Relaxed structures: Ni3Cu4

In Ni3Cu4, every Ni atom was replaced by Co, Ru or Pt. Each began in the structure of Ni3Cu4, and the atoms and the lattice relaxed within its symmetry.

Ru3Cu4 (R3m), relaxed in r2SCAN:
{"group": "R3m", "cell": {"a": 2.63, "c": 44.324}, "sites": [["Cu", "3a", 0, 0, 0.1436], ["Cu", "3a", 0, 0, 0.2856], ["Cu", "3a", 0, 0, 0.5736], ["Cu", "3a", 0, 0, 0.9975], ["Ru", "3a", 0, 0, 0.4272], ["Ru", "3a", 0, 0, 0.7138], ["Ru", "3a", 0, 0, 0.8586]]}

Pt3Cu4 (R3m), relaxed in PBEsol:
{"group": "R3m", "cell": {"a": 2.677, "c": 44.586}, "sites": [["Cu", "3a", 0, 0, 0.0045], ["Cu", "3a", 0, 0, 0.4256], ["Cu", "3a", 0, 0, 0.7151], ["Cu", "3a", 0, 0, 0.855], ["Pt", "3a", 0, 0, 0.1403], ["Pt", "3a", 0, 0, 0.2902], ["Pt", "3a", 0, 0, 0.5692]]}

Pt3Cu4 (R3m), held on the lattice of Ni3Cu4, relaxed in PBEsol:
{"group": "R3m", "cell": {"a": 2.48, "c": 42.776}, "sites": [["Cu", "3a", 0, 0, 0.1453], ["Cu", "3a", 0, 0, 0.2848], ["Cu", "3a", 0, 0, 0.5753], ["Cu", "3a", 0, 0, 0.9944], ["Pt", "3a", 0, 0, 0.4307], ["Pt", "3a", 0, 0, 0.7091], ["Pt", "3a", 0, 0, 0.8603]]}

Pt3Cu4 (R3m), held on the lattice of Ni3Cu4, relaxed in r2SCAN:
{"group": "R3m", "cell": {"a": 2.492, "c": 42.962}, "sites": [["Cu", "3a", 0, 0, 0.0057], ["Cu", "3a", 0, 0, 0.4247], ["Cu", "3a", 0, 0, 0.7152], ["Cu", "3a", 0, 0, 0.8546], ["Pt", "3a", 0, 0, 0.1396], ["Pt", "3a", 0, 0, 0.291], ["Pt", "3a", 0, 0, 0.5692]]}
